Relaxed structures: HfTaSe4

Shear strain was applied to HfTaSe4 between [11-20] and [0001]. The strain is the decrease of the right angle between them, in hundredths of a radian. Only the atoms relaxed in the strained cells.

HfTaSe4 (P-3m1), +1.2% shear strain between [11-20] and [0001], relaxed in rev-vdW-DF2 (VASP):
{"group": "P-1", "cell": {"a": 3.607, "b": 3.607, "c": 12.355, "alpha": 90.34, "beta": 90.34, "gamma": 120.0}, "sites": [["Hf", "1b", 0, 0, 0.5], ["Se", "2i", 0.3283, 0.6616, 0.3674], ["Se", "2i", 0.3284, 0.6617, 0.8702], ["Ta", "1a", 0, 0, 0]]}

HfTaSe4 (P-3m1), +2.4% shear strain between [11-20] and [0001], relaxed in rev-vdW-DF2 (VASP):
{"group": "P-1", "cell": {"a": 3.607, "b": 3.607, "c": 12.356, "alpha": 90.69, "beta": 90.69, "gamma": 120.0}, "sites": [["Hf", "1b", 0, 0, 0.5], ["Se", "2i", 0.3233, 0.6565, 0.3674], ["Se", "2i", 0.3235, 0.6567, 0.8702], ["Ta", "1a", 0, 0, 0]]}

HfTaSe4 (P-3m1), +3.6% shear strain between [11-20] and [0001], relaxed in rev-vdW-DF2 (VASP):
{"group": "P-1", "cell": {"a": 3.607, "b": 3.607, "c": 12.357, "alpha": 91.03, "beta": 91.03, "gamma": 119.99}, "sites": [["Hf", "1b", 0, 0, 0.5], ["Se", "2i", 0.3184, 0.6514, 0.3674], ["Se", "2i", 0.3187, 0.6517, 0.8703], ["Ta", "1a", 0, 0, 0]]}
